Computed properties of LuCuOTe (P4/nmm)

LuCuOTe was derived from AcCuOS (P4/nmm) by replacing S by Te, then replacing Ac by Lu.

How was it computed?
The geometry is from r2SCAN (our DFT code, 590 eV cutoff) under symmetry constraints. Values from the hybrid HSE06 (our DFT code), PBEsol (our DFT code) and LDA+U (VASP; U = 5.2 eV on Cu d) follow a separate relaxation.

Computing times, on virtual CPUs of a shared AMD EPYC server
Method | k-points | One run
r2SCAN (our DFT code) | 6×6×3 | 52 s on 1 CPU
PBEsol (our DFT code) | 6×6×3 | 34 s on 1 CPU
LDA+U (VASP) | 6×6×3 | not given
r2SCAN+D3(BJ)-ATM (our DFT code) | 6×6×3 | 40 s on 1 CPU
HSE06 (our DFT code) | 4×4×2 | 1.9 min on 2 CPUs
HISS (our DFT code) | 4×4×2 | 85 s on 2 CPUs
One run is the wall time to compute the 8-atom cell from scratch, at fixed geometry with those k-points, plus any analysis of its bands, orbitals and charges, which differs between methods. Semilocal runs correct the energies, forces and stresses of HSE06 (our DFT code) and HISS (our DFT code) for a coarse k-mesh, and a single run's time leaves them out.

Spin-orbit coupling is left out of the properties listed below, though the crystal holds Te. The HSE06 k-mesh is coarse, which can put its gap about 0.05 eV off.

Where are the atoms?
The crystal is tetragonal (P4/nmm). Its primitive cell in POSCAR format:
LuCuOTe
1.0
-3.911 0 0
0 -3.911 0
0 0 9.3838
O Te Cu Lu
2 2 2 2
Direct
0 0 0.5
0.5 0.5 0.5
0.5 0 0.8094
0 0.5 0.1906
0 0 0
0.5 0.5 0
0.5 0 0.3888
0 0.5 0.6112

Lu has 4 O at 2.22 Å.

What does the calculation predict?
Property | r2SCAN | HSE06 | PBEsol | LDA+U
Band gap (eV) | 1.61 | 2.07 | 1.30 | 1.34
Formation energy (eV/atom) | −1.949 | −1.951 | −1.783 | n/a
Volume per atom (Å³) | 17.94 | 18.18 | 17.41 | 16.95
Mean static permittivity | 19.6 | n/a | 19.8 | n/a
Bulk modulus (GPa) | n/a | 82 | 87 | n/a
Harmonic-mean electron mass (m_e) | 1.042 | 1.243 | 0.952 | 0.928
Harmonic-mean hole mass (m_e) | n/a | 0.41 | n/a | n/a
Long-wavelength refractive index | 2.87 | n/a | 3.10 | n/a

In r2SCAN the gap is indirect; the valence edge is mainly Te p and Cu d. The hybrid HISS in our DFT code disagrees on the harmonic-mean electron mass, giving 2.444 m_e. VdW-DF2 in the program VASP disagrees on the harmonic-mean electron mass, giving 0.148 m_e.

What is known of its stability?
At 0 K, r2SCAN finds no imaginary vibration at the zone centre.